Relaxed structures from a DFT study of C on Ge's site in GeTe (R3m)

They can include metastable forms and reference structures, such as a clean host or a free molecule. Learned potentials proposed many of the starting structures, and made any amorphous part.

A periodic cell (CGe24Te25, charge -2), relaxed in HSE06:
50
Lattice="0 0 -10.8076 10.4285 6.0209 -3.6025 0 -12.0418 -3.6025" pbc="T T T"
Te 10.161 -4.158 -17.074
Ge 8.407 -4.897 -14.691
Ge 4.189 -4.875 -14.423
Ge 6.313 -1.239 -14.417
Te 6.264 -6.043 -12.952
Te 8.389 -2.409 -12.967
Te 2.091 -6.079 -12.899
Te 4.18 -2.394 -12.929
Te 6.267 1.228 -12.939
Te 8.338 4.747 -12.677
Ge 4.321 -7.239 -11.033
Ge 6.379 3.644 -10.984
Ge 0.037 -7.222 -10.879
Ge 6.262 -3.584 -10.941
Ge 8.364 -0.054 -10.944
Ge 2.231 -3.674 -10.815
Ge 4.139 -0.082 -10.784
Te 8.58 -4.828 -9.722
Te 2.188 -8.406 -9.397
Te 0.057 -4.9 -9.372
Te 6.288 -1.216 -9.409
Te 8.371 2.329 -9.352
Te 4.296 -4.823 -9.35
Te 2.137 -1.285 -9.283
Te 4.161 2.384 -9.303
C 8.447 -4.555 -7.624
Ge 0.266 -9.531 -7.481
Ge 4.032 -2.41 -7.403
Ge 2.187 1.184 -7.313
Ge 6.312 1.302 -7.259
Ge 8.46 4.631 -7.334
Ge 2.092 -6.095 -7.216
Ge 8.119 -2.608 -7.194
Ge 0.029 -2.417 -7.2
Ge 6.862 -5.737 -7.136
Ge 10.419 1.238 -7.142
Te 0.028 -7.269 -5.79
Te 2.118 -3.646 -5.772
Te 0.061 -0.012 -5.781
Te 4.176 0.043 -5.776
Te 6.352 3.66 -5.773
Te 4.126 -7.286 -5.592
Te 8.365 0.181 -5.579
Te 6.139 -3.611 -5.47
Ge 2.262 -8.385 -3.816
Ge 2.126 -1.218 -3.725
Ge 8.321 2.289 -3.708
Ge 4.147 2.382 -3.648
Te 2.123 1.184 -2.212
Te 0.088 -2.386 -2.145

A periodic cell (CGe24Te25, charge +2), relaxed in DD-RSH-CAM:
50
Lattice="0 0 -10.8076 10.4285 6.0209 -3.6025 0 -12.0418 -3.6025" pbc="T T T"
Ge 8.332 -4.84 -14.392
Ge 10.404 -1.245 -14.407
Te 0.022 -9.955 -13.158
Te 8.64 4.986 -13.16
Te 2.101 -6.073 -12.954
Te 4.176 -2.404 -12.958
Te 6.265 -6 -12.896
Te 8.325 -2.413 -12.908
Te 6.302 1.216 -12.945
Ge 4.287 0.157 -11.096
Ge 1.946 -3.632 -11.011
Ge 4.153 -7.212 -10.873
Ge 6.241 -3.623 -10.85
Ge 10.425 -3.57 -10.882
Ge 8.29 -0.027 -10.829
Ge 6.304 3.636 -10.813
Ge 10.406 3.609 -10.787
C 0.014 0.006 -9.742
Te 1.819 -1.029 -9.556
Te 0.009 -4.867 -9.418
Te 8.317 -4.795 -9.371
Te 6.222 -1.167 -9.352
Te 4.25 2.448 -9.411
Te 2.122 -8.434 -9.303
Te 4.149 -4.802 -9.343
Te 8.366 2.4 -9.294
Ge 6.206 -5.915 -7.452
Ge 8.257 -2.521 -7.409
Ge 2.069 -6.051 -7.253
Ge 6.265 1.179 -7.268
Ge 10.413 1.193 -7.25
Ge 8.259 4.765 -7.251
Ge 4.13 -2.416 -7.201
Ge 2.093 1.209 -7.213
Te 0.006 -7.228 -5.752
Te 6.222 -3.581 -5.813
Te 4.207 -7.193 -5.74
Te 2.076 -3.631 -5.705
Te 0.021 0.011 -5.721
Te 4.186 0.031 -5.701
Te 8.351 -0.033 -5.741
Te 6.239 3.602 -5.746
Ge 2.283 -8.415 -3.889
Ge 8.41 2.311 -3.852
Ge 2.124 -1.235 -3.679
Ge 6.225 -1.207 -3.651
Ge 4.126 -4.852 -3.626
Ge 4.117 2.374 -3.64
Te 0.007 -2.448 -2.167
Te 2.085 1.199 -2.166

A periodic cell (CGe24Te25, charge +1, net moment 1 μB), relaxed in DD-RSH-CAM:
50
Lattice="0 0 -10.8076 10.4285 6.0209 -3.6025 0 -12.0418 -3.6025" pbc="T T T"
Ge 8.333 -4.833 -14.43
Ge 10.4 -1.239 -14.421
Te 0.025 -9.93 -13.09
Te 2.093 -6.067 -12.954
Te 4.176 -2.406 -12.966
Te 6.289 1.22 -12.952
Te 8.621 4.974 -13.035
Te 6.264 -6.014 -12.926
Te 8.327 -2.401 -12.925
Ge 1.977 -3.61 -10.972
Ge 4.199 0.11 -11.044
Ge 4.165 -7.213 -10.88
Ge 6.249 -3.623 -10.851
Ge 8.285 -0.024 -10.849
Ge 6.277 3.62 -10.827
Ge 10.41 3.608 -10.826
C 0.012 0.005 -9.887
Te 1.843 -1.038 -9.486
Te 0.008 -4.841 -9.401
Te 8.321 -4.798 -9.369
Te 6.224 -1.175 -9.351
Te 4.215 2.428 -9.39
Te 2.11 -8.434 -9.322
Te 4.16 -4.806 -9.342
Te 8.353 2.406 -9.324
Ge 6.282 -5.942 -7.405
Ge 8.29 -2.506 -7.37
Ge 0 -9.588 -7.296
Ge 2.087 -6.054 -7.256
Ge 6.271 1.189 -7.275
Ge 10.417 1.2 -7.251
Ge 8.289 4.781 -7.266
Ge 4.131 -2.423 -7.217
Ge 2.072 1.197 -7.219
Te 0.004 -7.226 -5.76
Te 6.243 -3.596 -5.797
Te 6.254 3.611 -5.758
Te 4.204 -7.207 -5.746
Te 2.086 -3.636 -5.721
Te 0.003 -0.001 -5.724
Te 4.18 0.021 -5.721
Te 8.353 -0.022 -5.739
Ge 2.198 -8.466 -3.838
Ge 8.426 2.389 -3.803
Ge 2.128 -1.234 -3.695
Ge 6.233 -1.19 -3.654
Ge 4.13 2.382 -3.658
Ge 4.125 -4.857 -3.644
Te 0.007 -2.443 -2.163
Te 2.088 1.201 -2.195

A periodic cell (CGe24Te25), relaxed in DD-RSH-CAM:
50
Lattice="0 0 -10.8076 10.4285 6.0209 -3.6025 0 -12.0418 -3.6025" pbc="T T T"
Te 10.27 -3.883 -16.916
Ge 8.418 -4.837 -14.598
Ge 4.11 -4.926 -14.4
Ge 6.284 -1.264 -14.388
Ge 8.351 2.371 -14.412
Te 6.292 -6.063 -12.972
Te 8.414 -2.452 -12.957
Te 2.107 -6.145 -12.904
Te 4.183 -2.473 -12.938
Te 6.316 1.186 -12.926
Te 8.439 4.739 -12.824
Ge 4.299 -7.245 -10.985
Ge 6.365 3.658 -11.016
Ge 0.024 -7.296 -10.933
Ge 6.274 -3.665 -10.933
Ge 8.462 -0.055 -10.936
Ge 2.225 -3.705 -10.833
Ge 4.031 -0.067 -10.826
Ge 10.417 3.598 -10.844
Te 8.617 -4.713 -9.58
Te 2.219 -8.415 -9.395
Te 4.196 2.339 -9.373
Te 0.084 -4.932 -9.334
Te 4.306 -4.893 -9.346
Te 2.089 -1.282 -9.313
Te 6.333 -1.305 -9.34
Te 8.376 2.351 -9.326
Ge 0.26 -9.559 -7.484
C 8.566 -4.101 -7.476
Ge 3.981 -2.358 -7.408
Ge 2.126 -6.091 -7.268
Ge 2.137 1.182 -7.336
Ge 6.233 1.268 -7.313
Ge 8.425 4.584 -7.332
Ge 6.993 -5.51 -7.166
Ge 7.731 -2.303 -7.115
Te 0.075 -7.313 -5.8
Te 2.097 -3.664 -5.755
Te 0.06 -0.016 -5.781
Te 4.151 0.017 -5.795
Te 6.374 3.556 -5.753
Te 4.211 -7.292 -5.677
Te 8.37 -0.005 -5.722
Te 6.042 -3.553 -5.451
Ge 2.229 -8.421 -3.856
Ge 0.063 -4.852 -3.719
Ge 2.098 -1.289 -3.712
Ge 4.144 2.367 -3.627
Te 0.074 -2.536 -2.181
Te 2.128 1.122 -2.156

A periodic cell (CGe24Te25, charge -1, net moment 1 μB), relaxed in DD-RSH-CAM:
50
Lattice="0 0 -10.8076 10.4285 6.0209 -3.6025 0 -12.0418 -3.6025" pbc="T T T"
Te 10.176 -4.016 -17.015
Ge 8.41 -4.859 -14.66
Ge 4.153 -4.891 -14.42
Ge 6.306 -1.248 -14.41
Te 6.278 -6.046 -12.962
Te 8.404 -2.431 -12.956
Te 2.1 -6.112 -12.896
Te 4.173 -2.427 -12.929
Te 6.287 1.207 -12.932
Te 8.383 4.76 -12.746
Ge 4.319 -7.231 -11.018
Ge 8.395 -0.071 -10.953
Ge 6.383 3.648 -10.988
Ge 0.037 -7.238 -10.902
Ge 6.261 -3.609 -10.948
Ge 2.224 -3.677 -10.841
Ge 4.121 -0.1 -10.79
Te 8.594 -4.799 -9.701
Te 2.213 -8.402 -9.401
Te 6.323 -1.256 -9.37
Te 0.069 -4.906 -9.347
Te 4.295 -4.854 -9.345
Te 2.102 -1.276 -9.3
Te 8.374 2.321 -9.337
Te 4.191 2.359 -9.339
C 8.458 -4.409 -7.607
Ge 0.279 -9.55 -7.494
Ge 4.021 -2.386 -7.403
Ge 2.165 1.186 -7.335
Ge 6.289 1.293 -7.278
Ge 8.439 4.595 -7.342
Ge 2.103 -6.097 -7.233
Ge 6.866 -5.663 -7.16
Ge 0.015 -2.424 -7.219
Ge 8.036 -2.465 -7.124
Te 0.029 -7.304 -5.777
Te 2.108 -3.655 -5.755
Te 0.057 -0.006 -5.782
Te 4.171 0.027 -5.779
Te 6.361 3.631 -5.741
Te 4.167 -7.287 -5.624
Te 8.355 0.146 -5.583
Te 6.113 -3.583 -5.467
Ge 2.245 -8.409 -3.847
Ge 2.111 -1.239 -3.731
Ge 8.337 2.339 -3.655
Ge 0.007 -4.822 -3.607
Ge 4.136 2.37 -3.647
Te 0.08 -2.453 -2.151
Te 2.122 1.153 -2.174

A periodic cell (CGe24Te25, charge -2), relaxed in DD-RSH-CAM:
50
Lattice="0 0 -10.8076 10.4285 6.0209 -3.6025 0 -12.0418 -3.6025" pbc="T T T"
Te 10.177 -4.123 -17.035
Ge 8.402 -4.881 -14.686
Ge 6.31 -1.233 -14.428
Te 8.393 -2.419 -12.952
Te 2.091 -6.087 -12.882
Te 6.265 -6.042 -12.942
Te 4.179 -2.4 -12.915
Te 6.263 1.232 -12.928
Te 8.361 4.745 -12.683
Ge 4.326 -7.241 -11.053
Ge 8.365 -0.059 -10.962
Ge 6.373 3.639 -10.986
Ge 0.035 -7.236 -10.913
Ge 6.269 -3.591 -10.945
Ge 2.231 -3.677 -10.839
Ge 4.133 -0.086 -10.814
Te 8.597 -4.827 -9.721
Te 2.198 -8.4 -9.401
Te 0.057 -4.909 -9.359
Te 6.284 -1.214 -9.389
Te 4.292 -4.829 -9.322
Te 2.118 -1.279 -9.283
Te 8.368 2.311 -9.335
Te 4.168 2.381 -9.293
C 8.447 -4.534 -7.609
Ge 0.273 -9.525 -7.502
Ge 4.039 -2.415 -7.42
Ge 2.18 1.178 -7.328
Ge 6.314 1.304 -7.279
Ge 8.459 4.625 -7.336
Ge 2.087 -6.101 -7.235
Ge 8.115 -2.573 -7.197
Ge 0.028 -2.422 -7.209
Ge 10.418 1.237 -7.157
Ge 6.858 -5.74 -7.143
Te 0.022 -7.269 -5.768
Te 2.122 -3.657 -5.759
Te 0.054 -0.007 -5.766
Te 4.189 0.043 -5.757
Te 6.349 3.658 -5.746
Te 4.15 -7.268 -5.593
Te 8.361 0.16 -5.573
Te 6.127 -3.608 -5.462
Ge 2.243 -8.396 -3.83
Ge 2.13 -1.214 -3.74
Ge 8.324 2.31 -3.72
Ge 4.134 2.381 -3.669
Ge 4.185 -4.879 -3.632
Te 2.117 1.181 -2.197
Te 0.09 -2.389 -2.123
